Relaxed structures: HgB2C8N8

Sheets with different numbers of (0001) layers were taken from layered HgB2C8N8, stacked as in the bulk. Each sheet stands free in vacuum, and its atoms and in-plane lattice relaxed.

HgB2C8N8 (P-3m1), relaxed in rVV10 (our DFT code):
{"group": "P-3m1", "cell": {"a": 7.857, "c": 5.895}, "sites": [["B", "2d", "1/3", "2/3", 0.6098], ["C", "2d", "1/3", "2/3", 0.3407], ["C", "6i", 0.2234, 0.4468, 0.7009], ["Hg", "1a", 0, 0, 0], ["N", "2d", "1/3", "2/3", 0.1437], ["N", "6i", 0.1426, 0.2853, 0.7625]]}

HgB2C8N8 (P-3m1), relaxed in LDA (Quantum ESPRESSO):
{"group": "P-3m1", "cell": {"a": 7.759, "c": 5.677}, "sites": [["B", "2d", "1/3", "2/3", 0.6137], ["C", "2d", "1/3", "2/3", 0.3379], ["C", "6i", 0.2235, 0.4469, 0.7054], ["Hg", "1a", 0, 0, 0], ["N", "2d", "1/3", "2/3", 0.1339], ["N", "6i", 0.1412, 0.2824, 0.7644]]}

HgB2C8N8 (P-3m1), relaxed in r2SCAN+D3(BJ)+SOC (our DFT code):
{"group": "P-3m1", "cell": {"a": 7.814, "c": 5.893}, "sites": [["B", "2d", "1/3", "2/3", 0.6185], ["C", "2d", "1/3", "2/3", 0.3504], ["C", "6i", 0.2231, 0.4462, 0.7083], ["Hg", "1a", 0, 0, 0], ["N", "2d", "1/3", "2/3", 0.1548], ["N", "6i", 0.1423, 0.2846, 0.7679]]}

A sheet of HgB2C8N8 (P-3m1), 1 layer, relaxed in HSE06+D3 (VASP):
19
Lattice="7.8338 0 0 -3.9169 6.7843 0 0 0 23.1352" pbc="T T F"
N 3.917 2.261 6.507
C 3.917 2.261 7.661
B 3.917 2.261 9.226
C 2.636 1.522 9.802
C 5.198 1.522 9.802
C 3.917 3.741 9.802
N 1.718 0.992 10.249
N 6.116 0.992 10.249
N 3.917 4.801 10.249
Hg 0 0 11.568
N 0 1.984 12.886
N -2.199 5.792 12.886
N 2.199 5.792 12.886
C 0 3.044 13.333
C -1.281 5.262 13.333
C 1.281 5.262 13.333
B 0 4.523 13.909
C 0 4.523 15.475
N 0 4.523 16.628

A sheet of HgB2C8N8 (P-3m1), 1 layer, relaxed in rVV10 (our DFT code):
19
Lattice="7.9318 0 0 -3.9659 6.8691 0 0 0 23.1352" pbc="T T F"
N 3.966 2.29 6.522
C 3.966 2.29 7.684
B 3.966 2.29 9.257
C 2.675 1.544 9.827
C 5.257 1.544 9.827
C 3.966 3.78 9.827
N 1.742 1.006 10.25
N 6.19 1.006 10.25
N 3.966 4.858 10.25
Hg 0 0 11.568
N 0 2.011 12.885
N -2.224 5.864 12.885
N 2.224 5.864 12.885
C 0 3.089 13.308
C -1.291 5.325 13.308
C 1.291 5.325 13.308
B 0 4.579 13.878
C 0 4.579 15.451
N 0 4.579 16.613

A sheet of HgB2C8N8 (P-3m1), 1 layer, relaxed in r2SCAN+D3(BJ) (our DFT code):
19
Lattice="7.8692 0 0 -3.9346 6.8149 0 0 0 23.1352" pbc="T T F"
N 3.935 2.272 6.559
C 3.935 2.272 7.711
B 3.935 2.272 9.279
C 2.649 1.529 9.847
C 5.22 1.529 9.847
C 3.935 3.756 9.847
N 1.722 0.994 10.265
N 6.147 0.994 10.265
N 3.935 4.827 10.265
Hg 0 0 11.568
N 0 1.988 12.87
N -2.213 5.821 12.87
N 2.213 5.821 12.87
C 0 3.058 13.289
C -1.286 5.286 13.289
C 1.286 5.286 13.289
B 0 4.543 13.856
C 0 4.543 15.424
N 0 4.543 16.577

A sheet of HgB2C8N8 (P-3m1), 1 layer, relaxed in LDA (Quantum ESPRESSO):
19
Lattice="7.7603 0 0 -3.8801 6.7206 0 0 0 23.1352" pbc="T T F"
N 3.88 2.24 6.579
C 3.88 2.24 7.737
B 3.88 2.24 9.291
C 2.61 1.507 9.853
C 5.15 1.507 9.853
C 3.88 3.707 9.853
N 1.68 0.97 10.279
N 6.08 0.97 10.279
N 3.88 4.78 10.279
Hg 0 0 11.568
N 0 1.94 12.856
N -2.2 5.75 12.856
N 2.2 5.75 12.856
C 0 3.014 13.282
C -1.27 5.214 13.282
C 1.27 5.214 13.282
B 0 4.48 13.844
C 0 4.48 15.398
N 0 4.48 16.556

A sheet of HgB2C8N8 (P-3m1), 1 layer, relaxed in r2SCAN+D3(BJ)+SOC (our DFT code):
19
Lattice="7.865 0 0 -3.9325 6.8113 0 0 0 23.1352" pbc="T T F"
N 3.933 2.27 6.563
C 3.933 2.27 7.716
B 3.933 2.27 9.284
C 2.646 1.528 9.851
C 5.219 1.528 9.851
C 3.933 3.756 9.851
N 1.719 0.992 10.267
N 6.146 0.992 10.267
N 3.933 4.827 10.267
Hg 0 0 11.568
N 0 1.984 12.868
N -2.214 5.819 12.868
N 2.214 5.819 12.868
C 0 3.056 13.284
C -1.286 5.283 13.284
C 1.286 5.283 13.284
B 0 4.541 13.851
C 0 4.541 15.419
N 0 4.541 16.572

A sheet of HgB2C8N8 (P-3m1), 2 layers, relaxed in HSE06+D3 (VASP):
38
Lattice="7.8344 0 0 -3.9172 6.7848 0 0 0 29.014" pbc="T T F"
N 3.917 2.262 6.409
C 3.917 2.262 7.562
B 3.917 2.262 9.129
C 2.636 1.522 9.698
C 5.199 1.522 9.698
C 3.917 3.741 9.698
N 1.711 0.988 10.121
N 6.124 0.988 10.121
N 3.917 4.809 10.121
Hg 0 0 11.364
N 3.917 2.262 12.542
N 0 1.959 12.797
N -2.221 5.805 12.797
N 2.221 5.805 12.797
C 0 3.036 13.198
C -1.288 5.267 13.198
C 1.288 5.267 13.198
C 3.917 2.262 13.695
B 0 4.523 13.744
B 3.917 2.262 15.27
C 0 4.523 15.319
C 2.629 1.518 15.816
C 5.205 1.518 15.816
C 3.917 3.749 15.816
N 1.696 0.979 16.217
N 6.138 0.979 16.217
N 3.917 4.826 16.217
N 0 4.523 16.472
Hg 0 0 17.65
N 0 1.975 18.893
N -2.207 5.797 18.893
N 2.207 5.797 18.893
C 0 3.044 19.316
C -1.281 5.263 19.316
C 1.281 5.263 19.316
B 0 4.523 19.885
C 0 4.523 21.452
N 0 4.523 22.605

A sheet of HgB2C8N8 (P-3m1), 2 layers, relaxed in rVV10 (our DFT code):
38
Lattice="7.904 0 0 -3.952 6.8451 0 0 0 29.014" pbc="T T F"
N 3.952 2.282 6.465
C 3.952 2.282 7.627
B 3.952 2.282 9.201
C 2.663 1.537 9.769
C 5.241 1.537 9.769
C 3.952 3.77 9.769
N 1.725 0.996 10.174
N 6.179 0.996 10.174
N 3.952 4.854 10.174
Hg 0 0 11.427
N 3.952 2.282 12.468
N 0 1.971 12.879
N -2.245 5.859 12.879
N 2.245 5.859 12.879
C 0 3.065 13.261
C -1.298 5.313 13.261
C 1.298 5.313 13.261
C 3.952 2.282 13.629
B 0 4.563 13.801
B 3.952 2.282 15.213
C 0 4.563 15.385
C 2.654 1.533 15.753
C 5.25 1.533 15.753
C 3.952 3.78 15.753
N 1.707 0.986 16.135
N 6.197 0.986 16.135
N 3.952 4.874 16.135
N 0 4.563 16.546
Hg 0 0 17.587
N 0 1.991 18.84
N -2.227 5.849 18.84
N 2.227 5.849 18.84
C 0 3.075 19.245
C -1.289 5.308 19.245
C 1.289 5.308 19.245
B 0 4.563 19.813
C 0 4.563 21.387
N 0 4.563 22.549

A sheet of HgB2C8N8 (P-3m1), 2 layers, relaxed in r2SCAN+D3(BJ) (our DFT code):
38
Lattice="7.8479 0 0 -3.9239 6.7964 0 0 0 29.014" pbc="T T F"
N 3.924 2.265 6.511
C 3.924 2.265 7.664
B 3.924 2.265 9.232
C 2.639 1.524 9.795
C 5.209 1.524 9.795
C 3.924 3.749 9.795
N 1.707 0.986 10.196
N 6.141 0.986 10.196
N 3.924 4.825 10.196
Hg 0 0 11.431
N 3.924 2.265 12.508
N 0 1.952 12.862
N -2.233 5.82 12.862
N 2.233 5.82 12.862
C 0 3.038 13.239
C -1.293 5.277 13.239
C 1.293 5.277 13.239
C 3.924 2.265 13.661
B 0 4.531 13.776
B 3.924 2.265 15.238
C 0 4.531 15.353
C 2.631 1.519 15.775
C 5.216 1.519 15.775
C 3.924 3.758 15.775
N 1.69 0.976 16.151
N 6.157 0.976 16.151
N 3.924 4.844 16.151
N 0 4.531 16.506
Hg 0 0 17.583
N 0 1.971 18.818
N -2.217 5.811 18.818
N 2.217 5.811 18.818
C 0 3.048 19.219
C -1.285 5.273 19.219
C 1.285 5.273 19.219
B 0 4.531 19.782
C 0 4.531 21.35
N 0 4.531 22.503

A sheet of HgB2C8N8 (P-3m1), 2 layers, relaxed in LDA (Quantum ESPRESSO):
38
Lattice="7.7658 0 0 -3.8829 6.7254 0 0 0 29.014" pbc="T T F"
N 3.883 2.242 6.659
C 3.883 2.242 7.817
B 3.883 2.242 9.372
C 2.616 1.51 9.933
C 5.15 1.51 9.933
C 3.883 3.705 9.933
N 1.679 0.969 10.334
N 6.087 0.969 10.334
N 3.883 4.787 10.334
Hg 0 0 11.517
N 3.883 2.242 12.451
N 0 1.91 12.946
N -2.229 5.771 12.946
N 2.229 5.771 12.946
C 0 3.004 13.316
C -1.281 5.223 13.316
C 1.281 5.223 13.316
C 3.883 2.242 13.608
B 0 4.484 13.841
B 3.883 2.242 15.173
C 0 4.484 15.406
C 2.602 1.502 15.698
C 5.164 1.502 15.698
C 3.883 3.721 15.698
N 1.654 0.955 16.067
N 6.112 0.955 16.067
N 3.883 4.816 16.067
N 0 4.484 16.563
Hg 0 0 17.497
N 0 1.939 18.68
N -2.204 5.756 18.68
N 2.204 5.756 18.68
C 0 3.02 19.081
C -1.267 5.215 19.081
C 1.267 5.215 19.081
B 0 4.484 19.642
C 0 4.484 21.197
N 0 4.484 22.355

A sheet of HgB2C8N8 (P-3m1), 2 layers, relaxed in r2SCAN+D3(BJ)+SOC (our DFT code):
38
Lattice="7.8471 0 0 -3.9235 6.7958 0 0 0 29.014" pbc="T T F"
N 3.924 2.265 6.526
C 3.924 2.265 7.679
B 3.924 2.265 9.247
C 2.639 1.523 9.809
C 5.208 1.523 9.809
C 3.924 3.749 9.809
N 1.706 0.985 10.207
N 6.141 0.985 10.207
N 3.924 4.826 10.207
Hg 0 0 11.433
N 3.924 2.265 12.511
N 0 1.949 12.866
N -2.235 5.821 12.866
N 2.235 5.821 12.866
C 0 3.037 13.237
C -1.293 5.277 13.237
C 1.293 5.277 13.237
C 3.924 2.265 13.664
B 0 4.531 13.773
B 3.924 2.265 15.241
C 0 4.531 15.35
C 2.63 1.519 15.777
C 5.217 1.519 15.777
C 3.924 3.758 15.777
N 1.688 0.975 16.148
N 6.159 0.975 16.148
N 3.924 4.846 16.148
N 0 4.531 16.503
Hg 0 0 17.581
N 0 1.97 18.807
N -2.218 5.811 18.807
N 2.218 5.811 18.807
C 0 3.047 19.205
C -1.285 5.272 19.205
C 1.285 5.272 19.205
B 0 4.531 19.767
C 0 4.531 21.335
N 0 4.531 22.488
